Crystal record: NiCu2Al2 (R-3m)

The starting structure is that of Cu (Fm-3m), with 1/5 of the Cu replaced by Ni and 2/5 of the Cu replaced by Al in one ordered arrangement.

The geometry is from r2SCAN (our DFT code, 500 eV cutoff) under symmetry constraints. Single-point runs followed with the hybrid HSE06 (our DFT code). Values from PBEsol (our DFT code) and the machine-learned potential SevenNet-l3i5 follow a separate relaxation.

Computing times, on virtual CPUs of a shared AMD EPYC server
Method | k-points | One run
r2SCAN (our DFT code) | 17×17×17 | 2.1 min on 2 CPUs
r2SCAN (VASP) | 17×17×17 | not given
PBEsol (our DFT code) | 17×17×17 | 91 s on 1 CPU
v2-sregTM (VASP) | 17×17×17 | not given
r2SCAN (our DFT code, second run) | 17×17×17 | 62 s on 1 CPU
HSE06 (our DFT code) | 16×16×16 | 57 s on 16 CPUs
SevenNet-l3i5 | n/a | under 1 s on 1 CPU
PBEsol+DMFT (w2dynamics) | 14×14×14 | not given
One run is the wall time to compute the 5-atom cell from scratch, at fixed geometry with those k-points, plus any analysis of its bands, orbitals and charges, which differs between methods. DMFT's k-points and times are for primitive cells, which can have fewer atoms, and one run covers its bands and all the iterations of its loop.

The properties listed below are for a state with no moment on Ni. HSE06 tends to make a metal's bands too wide and its moments too large, so a GGA is often nearer to measurement. The density of states is a broadened average over interpolated bands, and can be 20% or more from the value at the Fermi level itself.

Formation energy (eV/atom): r2SCAN gives 0.018, PBEsol gives 0.008, SevenNet-l3i5 gives 0.014
Volume per atom (Å³): r2SCAN gives 12.79, PBEsol gives 12.75, SevenNet-l3i5 gives 13.20
Bulk modulus (GPa): PBEsol gives 133, SevenNet-l3i5 gives 148
Density of states at E_F (states/eV per atom): r2SCAN gives 0.53, HSE06 gives 0.37, PBEsol gives 0.55
Shear modulus (GPa): PBEsol gives 59, SevenNet-l3i5 gives 43
Debye temperature from elasticity (K): PBEsol gives 439, SevenNet-l3i5 gives 377
Highest phonon at Γ (cm⁻¹): PBEsol gives 342, SevenNet-l3i5 gives 347

It has no band gap in r2SCAN. It has none in HSE06 either. The force field EAM disagrees on the bulk modulus, giving 79 GPa. Dynamical mean-field theory (PBEsol+DMFT in w2dynamics; U = 8.5 eV and J = 0.93 eV on Ni d) describes the paramagnet at 600 K. Such results depend on U and J. The paramagnet is a Fermi liquid. It has a mass enhancement of 1.6 and no large unscreened d moment.

At 0 K, PBEsol finds no imaginary vibration at the zone centre.

data_NiCu2Al2
_symmetry_space_group_name_H-M 'R-3m'
_symmetry_Int_Tables_number 166
_cell_length_a 2.682
_cell_length_b 2.682
_cell_length_c 30.797
_cell_angle_alpha 90
_cell_angle_beta 90
_cell_angle_gamma 120
loop_
_atom_site_label
_atom_site_fract_x
_atom_site_fract_y
_atom_site_fract_z
Al1 0 0 0.2047
Ni1 0 0 0
Cu1 0 0 0.3964